Relaxed structures: SnGe

One point defect at a time was put into SnGe: Ge vacancy (site 2 of 3); Sn vacancy (site 3 of 3); Cu interstitial. The perfect cell has 36 atoms. Its lattice was held, and the atoms relaxed.

SnGe (P-6m2), relaxed in r2SCAN (our DFT code):
{"group": "P-6m2", "cell": {"a": 4.323, "c": 21.386}, "sites": [["Ge", "2h", "1/3", "2/3", 0.1088], ["Ge", "2h", "1/3", "2/3", 0.2245], ["Ge", "2i", "2/3", "1/3", 0.3912], ["Sn", "2h", "1/3", "2/3", 0.4333], ["Sn", "2i", "2/3", "1/3", 0.0665], ["Sn", "2i", "2/3", "1/3", 0.2668]]}

SnGe (P-6m2), relaxed in PBEsol (our DFT code):
{"group": "P-6m2", "cell": {"a": 4.323, "c": 21.24}, "sites": [["Ge", "2h", "1/3", "2/3", 0.3914], ["Ge", "2i", "2/3", "1/3", 0.1085], ["Ge", "2i", "2/3", "1/3", 0.2251], ["Sn", "2h", "1/3", "2/3", 0.0668], ["Sn", "2h", "1/3", "2/3", 0.2661], ["Sn", "2i", "2/3", "1/3", 0.4331]]}

SnGe (P-6m2), relaxed in r2SCAN0 (our DFT code):
{"group": "P-6m2", "cell": {"a": 4.257, "c": 21.198}, "sites": [["Ge", "2h", "1/3", "2/3", 0.1087], ["Ge", "2h", "1/3", "2/3", 0.225], ["Ge", "2i", "2/3", "1/3", 0.3916], ["Sn", "2h", "1/3", "2/3", 0.4336], ["Sn", "2i", "2/3", "1/3", 0.0664], ["Sn", "2i", "2/3", "1/3", 0.2671]]}

SnGe (P-6m2), relaxed in LDA (CP2K):
{"group": "P-6m2", "cell": {"a": 4.245, "c": 20.97}, "sites": [["Ge", "2h", "1/3", "2/3", 0.1085], ["Ge", "2h", "1/3", "2/3", 0.2247], ["Ge", "2i", "2/3", "1/3", 0.3916], ["Sn", "2h", "1/3", "2/3", 0.4337], ["Sn", "2i", "2/3", "1/3", 0.0662], ["Sn", "2i", "2/3", "1/3", 0.2669]]}

A neutral Ge vacancy (site 2 of 3) in SnGe (P-6m2), 36-atom cell, relaxed in PBEsol (our DFT code):
{"group": "P31m", "cell": {"a": 7.487, "c": 21.24}, "sites": [["Ge", "1a", 0, 0, 0.1092], ["Ge", "1a", 0, 0, 0.2259], ["Ge", "1a", 0, 0, 0.829], ["Ge", "2b", "1/3", "2/3", 0.0997], ["Ge", "2b", "1/3", "2/3", 0.2181], ["Ge", "2b", "1/3", "2/3", 0.775], ["Ge", "2b", "1/3", "2/3", 0.8901], ["Ge", "3c", 0, 0.6618, 0.3908], ["Ge", "3c", 0, 0.6758, 0.6131], ["Sn", "1a", 0, 0, 0.4292], ["Sn", "1a", 0, 0, 0.5635], ["Sn", "2b", "1/3", "2/3", 0.4363], ["Sn", "2b", "1/3", "2/3", 0.5731], ["Sn", "3c", 0, 0.6615, 0.2638], ["Sn", "3c", 0, 0.6763, 0.0587], ["Sn", "3c", 0, 0.6948, 0.7407], ["Sn", "3c", 0, 0.7009, 0.9219]]}

A neutral Ge vacancy (site 2 of 3) in SnGe (P-6m2), 36-atom cell, relaxed in r2SCAN (our DFT code, second run):
{"group": "P31m", "cell": {"a": 7.488, "c": 21.387}, "sites": [["Ge", "1a", 0, 0, 0.1063], ["Ge", "1a", 0, 0, 0.2222], ["Ge", "1a", 0, 0, 0.8607], ["Ge", "2b", "1/3", "2/3", 0.1024], ["Ge", "2b", "1/3", "2/3", 0.219], ["Ge", "2b", "1/3", "2/3", 0.7719], ["Ge", "2b", "1/3", "2/3", 0.8869], ["Ge", "3c", 0, 0.6637, 0.3896], ["Ge", "3c", 0, 0.6731, 0.6109], ["Sn", "1a", 0, 0, 0.4297], ["Sn", "1a", 0, 0, 0.563], ["Sn", "2b", "1/3", "2/3", 0.4345], ["Sn", "2b", "1/3", "2/3", 0.5701], ["Sn", "3c", 0, 0.6643, 0.2641], ["Sn", "3c", 0, 0.671, 0.0593], ["Sn", "3c", 0, 0.6812, 0.9242], ["Sn", "3c", 0, 0.7062, 0.7375]]}

A neutral Ge vacancy (site 2 of 3) in SnGe (P-6m2), 36-atom cell, relaxed in LDA (CP2K):
{"group": "P31m", "cell": {"a": 7.353, "c": 20.97}, "sites": [["Ge", "1a", 0, 0, 0.1091], ["Ge", "1a", 0, 0, 0.225], ["Ge", "1a", 0, 0, 0.8065], ["Ge", "2b", "1/3", "2/3", 0.1022], ["Ge", "2b", "1/3", "2/3", 0.2196], ["Ge", "2b", "1/3", "2/3", 0.7766], ["Ge", "2b", "1/3", "2/3", 0.8919], ["Ge", "3c", 0, 0.664, 0.3917], ["Ge", "3c", 0, 0.6717, 0.6121], ["Sn", "1a", 0, 0, 0.4324], ["Sn", "1a", 0, 0, 0.5658], ["Sn", "2b", "1/3", "2/3", 0.4362], ["Sn", "2b", "1/3", "2/3", 0.5708], ["Sn", "3c", 0, 0.6633, 0.2657], ["Sn", "3c", 0, 0.6737, 0.0594], ["Sn", "3c", 0, 0.6819, 0.7387], ["Sn", "3c", 0, 0.7127, 0.924]]}

A neutral Sn vacancy (site 3 of 3) in SnGe (P-6m2), 36-atom cell, relaxed in r2SCAN (our DFT code):
{"group": "P31m", "cell": {"a": 7.488, "c": 21.386}, "sites": [["Ge", "1a", 0, 0, 0.1092], ["Ge", "1a", 0, 0, 0.2249], ["Ge", "1a", 0, 0, 0.7746], ["Ge", "1a", 0, 0, 0.8911], ["Ge", "2b", "1/3", "2/3", 0.1141], ["Ge", "2b", "1/3", "2/3", 0.2314], ["Ge", "2b", "1/3", "2/3", 0.7713], ["Ge", "2b", "1/3", "2/3", 0.8882], ["Ge", "3c", 0, 0.6706, 0.6024], ["Ge", "3c", 0, 0.7178, 0.4018], ["Sn", "1a", 0, 0, 0.5512], ["Sn", "2b", "1/3", "2/3", 0.4275], ["Sn", "2b", "1/3", "2/3", 0.5613], ["Sn", "3c", 0, 0.6638, 0.0684], ["Sn", "3c", 0, 0.6643, 0.9334], ["Sn", "3c", 0, 0.6704, 0.728], ["Sn", "3c", 0, 0.6738, 0.2754]]}

A neutral Sn vacancy (site 3 of 3) in SnGe (P-6m2), 36-atom cell, relaxed in PBEsol (our DFT code):
{"group": "P31m", "cell": {"a": 7.487, "c": 21.24}, "sites": [["Ge", "1a", 0, 0, 0.1091], ["Ge", "1a", 0, 0, 0.2255], ["Ge", "1a", 0, 0, 0.7743], ["Ge", "1a", 0, 0, 0.8918], ["Ge", "2b", "1/3", "2/3", 0.1164], ["Ge", "2b", "1/3", "2/3", 0.2346], ["Ge", "2b", "1/3", "2/3", 0.7691], ["Ge", "2b", "1/3", "2/3", 0.8873], ["Ge", "3c", 0, 0.6763, 0.5995], ["Ge", "3c", 0, 0.7338, 0.4065], ["Sn", "1a", 0, 0, 0.5408], ["Sn", "2b", "1/3", "2/3", 0.4258], ["Sn", "2b", "1/3", "2/3", 0.5604], ["Sn", "3c", 0, 0.6621, 0.069], ["Sn", "3c", 0, 0.6632, 0.9329], ["Sn", "3c", 0, 0.672, 0.7261], ["Sn", "3c", 0, 0.6766, 0.2788]]}

A neutral Sn vacancy (site 3 of 3) in SnGe (P-6m2), 36-atom cell, relaxed in LDA (CP2K):
{"group": "P31m", "cell": {"a": 7.353, "c": 20.97}, "sites": [["Ge", "1a", 0, 0, 0.1087], ["Ge", "1a", 0, 0, 0.225], ["Ge", "1a", 0, 0, 0.7745], ["Ge", "1a", 0, 0, 0.8918], ["Ge", "2b", "1/3", "2/3", 0.1152], ["Ge", "2b", "1/3", "2/3", 0.2336], ["Ge", "2b", "1/3", "2/3", 0.77], ["Ge", "2b", "1/3", "2/3", 0.888], ["Ge", "3c", 0, 0.6746, 0.6005], ["Ge", "3c", 0, 0.7318, 0.4046], ["Sn", "1a", 0, 0, 0.5436], ["Sn", "2b", "1/3", "2/3", 0.4273], ["Sn", "2b", "1/3", "2/3", 0.5607], ["Sn", "3c", 0, 0.6628, 0.0686], ["Sn", "3c", 0, 0.6636, 0.9336], ["Sn", "3c", 0, 0.6717, 0.7268], ["Sn", "3c", 0, 0.6762, 0.2772]]}

A neutral Cu interstitial in SnGe (P-6m2), 36-atom cell, relaxed in r2SCAN (our DFT code):
{"group": "Amm2", "cell": {"a": 21.386, "b": 12.97, "c": 7.488}, "sites": [["Cu", "2a", 0, 0, 0.308], ["Ge", "4c", 0.1144, 0, 0.3365], ["Ge", "4c", 0.2758, 0, 0.6692], ["Ge", "4c", 0.392, 0, 0.6669], ["Ge", "8f", 0.1088, 0.166, 0.835], ["Ge", "8f", 0.276, 0.1683, 0.1644], ["Ge", "8f", 0.3921, 0.167, 0.1661], ["Sn", "4c", 0.0672, 0, 0.6674], ["Sn", "4c", 0.2396, 0, 0.3323], ["Sn", "4c", 0.4332, 0, 0.333], ["Sn", "8f", 0.0679, 0.1674, 0.168], ["Sn", "8f", 0.2338, 0.1667, 0.8328], ["Sn", "8f", 0.4334, 0.1666, 0.833]]}

A neutral Cu interstitial in SnGe (P-6m2), 36-atom cell, relaxed in PBEsol (our DFT code):
{"group": "Amm2", "cell": {"a": 21.24, "b": 12.968, "c": 7.487}, "sites": [["Cu", "2b", 0.5, 0, 0.7022], ["Ge", "4c", 0.1075, 0, 0.3358], ["Ge", "4c", 0.224, 0, 0.3345], ["Ge", "4c", 0.3854, 0, 0.6666], ["Ge", "8f", 0.1076, 0.1674, 0.8372], ["Ge", "8f", 0.224, 0.1688, 0.8397], ["Ge", "8f", 0.3919, 0.1658, 0.1687], ["Sn", "4c", 0.0668, 0, 0.6703], ["Sn", "4c", 0.26, 0, 0.6717], ["Sn", "4c", 0.433, 0, 0.3366], ["Sn", "8f", 0.0662, 0.1665, 0.1695], ["Sn", "8f", 0.2667, 0.1665, 0.1708], ["Sn", "8f", 0.4323, 0.1669, 0.836]]}
